Crystal record: MoWO5 (C2/c)

This crystal was modelled from TaWO5 (C2/c) by replacing Ta by Mo.

The geometry is from r2SCAN (VASP, 520 eV cutoff) under symmetry constraints. Values from the machine-learned potential MACE-MPA-0 follow a separate relaxation.

Computing times, on virtual CPUs of a shared AMD EPYC server
Method | k-points | One run
r2SCAN (VASP) | 7×7×5 | not given
TASK (VASP) | 7×7×5 | not given
MACE-MPA-0 | n/a | under 1 s on 1 CPU
PBEsol+DMFT (w2dynamics) | 8×8×8 | 22 min on 8 CPUs
One run is the wall time to compute the 14-atom cell from scratch, at fixed geometry with those k-points, plus any analysis of its bands, orbitals and charges, which differs between methods. DMFT's k-points and times are for primitive cells, which can have fewer atoms, and one run covers its bands and all the iterations of its loop.

A machine-learned potential finds that this structure, once disturbed, distorts and gains at least 44 meV per atom. The density of states is a broadened average over interpolated bands, and can be 20% or more from the value at the Fermi level itself.

The crystal is monoclinic (C2/c). Its primitive cell in POSCAR format:
MoWO5
1.0
4.2228 -3.0312 -0.0677
4.2228 3.0312 -0.0677
-3.1875 0 6.6553
O Mo W
10 2 2
Direct
0.8745 0.1255 0.25
0.1255 0.8745 0.75
0.7124 0.3211 0.9352
0.2876 0.6789 0.0648
0.6789 0.2876 0.5648
0.3211 0.7124 0.4352
0.2176 0.2823 0.6358
0.7824 0.7177 0.3642
0.7177 0.7824 0.8642
0.2823 0.2176 0.1358
0.5233 0.4767 0.25
0.4767 0.5233 0.75
0 0 0
0 0 0.5

Method | Formation energy (eV/atom) | Volume per atom (Å³) | Density of states within 0.4 eV of E_F (states/eV per atom)
r2SCAN | −2.080 | 12.08 | 0.45
MACE-MPA-0 | n/a | 12.84 | n/a

It has no band gap in r2SCAN, and the states at the Fermi level are mainly Mo d and W d. Dynamical mean-field theory (PBEsol+DMFT in w2dynamics; U = 3.7 eV and J = 0.53 eV on Mo d; a static U of 8 eV on O p) describes the paramagnet at 600 K. Such results depend on U and J, and some true Mott insulators stay metals. The paramagnet is a Fermi liquid. It has a mass enhancement of 1.2 and no large unscreened d moment.

At 0 K, MACE-MPA-0 finds it unstable, with imaginary vibration at the zone centre (down to 134i cm⁻¹).